Relaxed structures: LiC12

A uniaxial stress strained LiC12 along [1-100]. Positive strain is tensile. The atoms and the rest of the lattice relaxed, so that the only stress is the imposed one.

LiC12 (P6/mmm), -1.2% uniaxial strain along [1-100], relaxed in PBE+D3(BJ) (VASP):
{"group": "Cmmm", "cell": {"a": 4.298, "b": 7.34, "c": 6.976}, "sites": [["C", "8o", 0.1664, 0.5, 0.2651], ["C", "16r", 0.1662, 0.1666, 0.2651], ["Li", "2a", 0, 0, 0]]}

LiC12 (P6/mmm), +1.2% uniaxial strain along [1-100], relaxed in PBE+D3(BJ) (VASP):
{"group": "Cmmm", "cell": {"a": 4.281, "b": 7.518, "c": 6.996}, "sites": [["C", "8o", 0.1671, 0.5, 0.2649], ["C", "16r", 0.167, 0.1666, 0.2649], ["Li", "2a", 0, 0, 0]]}

LiC12 (P6/mmm), +2.4% uniaxial strain along [1-100], relaxed in PBE+D3(BJ) (VASP):
{"group": "Cmmm", "cell": {"a": 4.273, "b": 7.607, "c": 7.012}, "sites": [["C", "8o", 0.1674, 0.5, 0.2646], ["C", "16r", 0.1673, 0.1666, 0.2647], ["Li", "2a", 0, 0, 0]]}

LiC12 (P6/mmm), +2.4% uniaxial strain along [1-100], other dimensions held, relaxed in PBE+D3(BJ) (VASP):
{"group": "Cmmm", "cell": {"a": 4.289, "b": 7.607, "c": 6.984}, "sites": [["C", "8o", 0.1673, 0.5, 0.2649], ["C", "16r", 0.1672, 0.1666, 0.2649], ["Li", "2a", 0, 0, 0]]}
